Sc2Co3Si (P63/mmc)

The starting structure is Materials Project mp-27319.

Method
VASP relaxed the atoms and the lattice in PBE, with PBE PAW potentials (Si, Sc_sv, Co), a 520 eV cutoff, Gaussian smearing of 0.1 eV and 6×6×4 k-points along the computed cell's own vectors. The spins are collinear and spin–orbit coupling is left out, so no moment has an orbital part. An atom's moment is the part within a sphere round it, so the atoms' moments needn't add up to the cell's.

Computing times, on virtual CPUs of a shared Intel Xeon server
Method | k-points | Work | Runs | Total CPU time
PBE (VASP) | 6×6×4 | 1 cell of 12 atoms, relaxed | 5 | 2.1 h
A total includes any relaxation, mostly from another method's geometry, and further runs for band edges, spin states, other properties or references, whose cells and meshes can differ.

The PBE formation energy is against the pure elements, each relaxed by the same method, and has no fitted corrections. In a test on known compounds, such values lay typically 0.05 eV per atom from measured enthalpies, and over 0.18 in one case of ten. It doesn't show whether the crystal is stable against other compounds.

Results
Net spin moment of the 12-atom cell: PBE gives 0.00 μB
Formation energy: PBE gives −0.608 eV/atom
Volume: PBE gives 13.59 Å³ per atom

In PBE the state given has no atom with a moment of 0.1 μB or more, and no gap or one of under 0.1 eV. Its spins started with sizes of 2.5 μB on Co. The crystal was first relaxed from a start with parallel spins, and two other patterns of signs were then tried at that geometry. Both ended with much the same moments as the first. An order that wasn't tried may lie lower. The relaxation kept the symmetry of the atoms and their starting spins. Any distortions of under 0.02 Å were then averaged out.

Structure
The crystal is hexagonal (P63/mmc). Its 12-atom cell in POSCAR format:
Sc2Co3Si
1.0
5.0182 0 0
-2.5091 4.3459 0
0 0 7.4801
Si Sc Co
2 4 6
Direct
0 0 0.5
0 0 0
0.3333 0.6667 0.5608
0.6667 0.3333 0.4392
0.6667 0.3333 0.0608
0.3333 0.6667 0.9392
0.8293 0.1707 0.75
0.6585 0.8293 0.25
0.1707 0.8293 0.25
0.8293 0.6585 0.75
0.1707 0.3415 0.25
0.3415 0.1707 0.75

Spin moments in μB, in the same order of atoms:
PBE: 0.00 0.00 0.00 0.00 0.00 0.00 0.00 0.00 0.00 0.00 0.00 0.00